Relaxed structures: RbAuH2S2

In RbAuH2S2, every Rb atom was replaced by Li or K. Each began in the structure of RbAuH2S2, and the atoms and the lattice relaxed within its symmetry.

KAuH2S2 (Pm), unstable to distortion according to a learned potential, relaxed in PBEsol (VASP):
{"group": "Pm", "cell": {"a": 4.254, "b": 4.429, "c": 6.242, "beta": 103.29}, "sites": [["Au", "1b", 0.9785, 0.5, 0.1457], ["H", "1a", 0.8053, 0, 0.4163], ["H", "1b", 0.0159, 0.5, 0.5872], ["K", "1a", 0.3659, 0, 0.8364], ["S", "1a", 0.0306, 0, 0.292], ["S", "1b", 0.8037, 0.5, 0.7224]]}

KAuH2S2 (Pm), held on the lattice of RbAuH2S2, relaxed in r2SCAN (VASP):
{"group": "Pm", "cell": {"a": 4.681, "b": 4.493, "c": 6.438, "beta": 102.99}, "sites": [["Au", "1b", 0.0126, 0.5, 0.8313], ["H", "1a", 0.1717, 0, 0.5886], ["H", "1b", 0.0323, 0.5, 0.4204], ["K", "1a", 0.633, 0, 0.1883], ["S", "1a", 0.9724, 0, 0.7105], ["S", "1b", 0.1779, 0.5, 0.2609]]}

KAuH2S2 (Pm), held on the lattice of RbAuH2S2, relaxed in PBEsol (VASP):
{"group": "Pm", "cell": {"a": 4.777, "b": 4.427, "c": 6.154, "beta": 102.3}, "sites": [["Au", "1b", 0.0222, 0.5, 0.8448], ["H", "1a", 0.1533, 0, 0.5589], ["H", "1b", 0.0367, 0.5, 0.4374], ["K", "1a", 0.6254, 0, 0.1835], ["S", "1a", 0.9769, 0, 0.7072], ["S", "1b", 0.1855, 0.5, 0.2683]]}
